Relaxed structures: AgAl

A uniaxial stress strained AgAl along [0001]. Positive strain is tensile. Indices refer to the conventional cell of the ordered crystal (R-3m). On the cubic axes of the simpler crystal in which Al and Ag aren't told apart, [0001] is of the type <111>. The atoms and the rest of the lattice relaxed, so that the only stress is the imposed one.

AgAl (R-3m), +0.8% uniaxial strain along [0001], relaxed in PBE (VASP):
{"group": "R-3m", "cell": {"a": 2.959, "c": 13.466}, "sites": [["Ag", "3b", 0, 0, 0.5], ["Al", "3a", 0, 0, 0]]}

AgAl (R-3m), +1.6% uniaxial strain along [0001], relaxed in PBE (VASP):
{"group": "R-3m", "cell": {"a": 2.952, "c": 13.573}, "sites": [["Ag", "3b", 0, 0, 0.5], ["Al", "3a", 0, 0, 0]]}

AgAl (R-3m), +2.4% uniaxial strain along [0001], relaxed in PBE (VASP):
{"group": "R-3m", "cell": {"a": 2.946, "c": 13.68}, "sites": [["Ag", "3b", 0, 0, 0.5], ["Al", "3a", 0, 0, 0]]}

AgAl (R-3m), +2.4% uniaxial strain along [0001], other dimensions held, relaxed in PBE (VASP):
{"group": "R-3m", "cell": {"a": 2.966, "c": 13.68}, "sites": [["Ag", "3b", 0, 0, 0.5], ["Al", "3a", 0, 0, 0]]}
